Relaxed structures: Bi2Te2S

Sheets with different numbers of (0001) layers were taken from layered Bi2Te2S, stacked as in the bulk. Each sheet stands free in vacuum, and its atoms and in-plane lattice relaxed.

Bi2Te2S (R-3m), relaxed in r2SCAN+D3(BJ) (VASP):
{"group": "R-3m", "cell": {"a": 4.255, "c": 30.412}, "sites": [["Bi", "6c", 0, 0, 0.3903], ["S", "3a", 0, 0, 0], ["Te", "6c", 0, 0, 0.2181]]}

A sheet of Bi2Te2S (R-3m), 1 layer, relaxed in LDA (CP2K):
5
Lattice="4.1954 0 0 -2.0977 3.6333 0 0 0 20.0076" pbc="T T F"
Te 2.098 1.211 6.518
Bi 0 2.422 8.295
S 0 0 10.004
Bi 2.098 1.211 11.712
Te 0 2.422 13.489

A sheet of Bi2Te2S (R-3m), 2 layers, relaxed in LDA (CP2K):
10
Lattice="4.2103 0 0 -2.1052 3.6463 0 0 0 29.7788" pbc="T T F"
Te 2.105 1.215 6.524
Bi 0 2.431 8.293
S 0 0 9.996
Bi 2.105 1.215 11.696
Te 0 2.431 13.481
Te 0 0 16.298
Bi 2.105 1.215 18.082
S 0 2.431 19.783
Bi 0 0 21.486
Te 2.105 1.215 23.255
